Crystal record: Ti3Ni4 (I4/mmm)

Ti3Ni4 was modelled from Ti3Pd4 (I4/mmm) by replacing Pd by Ni.

r2SCAN: meta-GGA DFT, gave the structure
HSE06: hybrid DFT, relaxed for itself
PBEsol: plane-wave DFT, relaxed for itself

Computing times, on virtual CPUs of a shared AMD EPYC server
Method | k-points | One run
r2SCAN | 12×12×12 | 1.7 min on 1 CPU
PBEsol | 12×12×12 | 64 s on 1 CPU
r2SCAN (second run) | 12×12×12 | 64 s on 1 CPU
HSE06 | 10×10×10 | 46 s on 12 CPUs
HSE12s | 10×10×10 | 47 s on 12 CPUs
One run is the wall time to compute the 7-atom cell from scratch, at fixed geometry with those k-points, plus any analysis of its bands, orbitals and charges, which differs between methods.

The properties listed below are for a state with no moment on Ni. HSE06 tends to make a metal's bands too wide and its moments too large, so a GGA is often nearer to measurement. The density of states is a broadened average over interpolated bands, and can be 20% or more from the value at the Fermi level itself.

data_Ti3Ni4
_symmetry_space_group_name_H-M 'I4/mmm'
_symmetry_Int_Tables_number 139
_cell_length_a 3.078
_cell_length_b 3.078
_cell_length_c 19.108
_cell_angle_alpha 90
_cell_angle_beta 90
_cell_angle_gamma 90
loop_
_atom_site_label
_atom_site_fract_x
_atom_site_fract_y
_atom_site_fract_z
Ti1 0 0 0
Ti2 0 0 0.2993
Ni1 0 0 0.1401
Ni2 0 0 0.4328

At 0 K, PBEsol finds no imaginary vibration at the zone centre, though the machine-learned potential PET-OMat-S finds a vibration that is very soft or unstable.

Formation energy (eV/atom): r2SCAN gives −0.324, HSE06 gives −0.316, PBEsol gives −0.360
Volume per atom (Å³): r2SCAN gives 12.93, HSE06 gives 12.95, PBEsol gives 12.67
Bulk modulus (GPa): r2SCAN gives 161, PBEsol gives 166
Density of states at E_F (states/eV per atom): r2SCAN gives 0.99, HSE06 gives 0.63, PBEsol gives 1.07
Shear modulus (GPa): r2SCAN gives 45, PBEsol gives 34
Highest phonon at Γ (cm⁻¹): PBEsol gives 261

It has no band gap in r2SCAN, and the states at the Fermi level are mainly Ti d and Ni d. It has none in HSE06 or HSE12s either.